Relaxed structures: TaNb2W5

In TaNb2W5, a fraction x of the Ta atoms was replaced by Mo. Every composition used one cell of 16 atoms with 2 of these sites, and the atoms and the lattice relaxed.

TaMoNb4W10 (Amm2), relaxed in PBEsol (VASP):
{"group": "Amm2", "cell": {"a": 6.373, "b": 6.366, "c": 12.738}, "sites": [["Mo", "2a", 0, 0, 0.7503], ["Nb", "2a", 0, 0, 0.2499], ["Nb", "2a", 0, 0, 0.9999], ["Nb", "2b", 0.5, 0, 0.2502], ["Nb", "2b", 0.5, 0, 0.5008], ["Ta", "2b", 0.5, 0, 0.7497], ["W", "2a", 0, 0, 0.5002], ["W", "2b", 0.5, 0, 0.9991], ["W", "8f", 0.2485, 0.249, 0.8756], ["W", "8f", 0.2485, 0.2491, 0.6244]]}

MoNb2W5 (Cmcm), relaxed in PBEsol (VASP):
{"group": "Cmcm", "cell": {"a": 6.357, "b": 12.709, "c": 6.348}, "sites": [["Mo", "4c", 0, 0.4997, 0.75], ["Nb", "4c", 0, 0.0001, 0.75], ["Nb", "4c", 0, 0.2505, 0.75], ["W", "4c", 0, 0.2505, 0.25], ["W", "16h", 0.2476, 0.3752, 0.5]]}
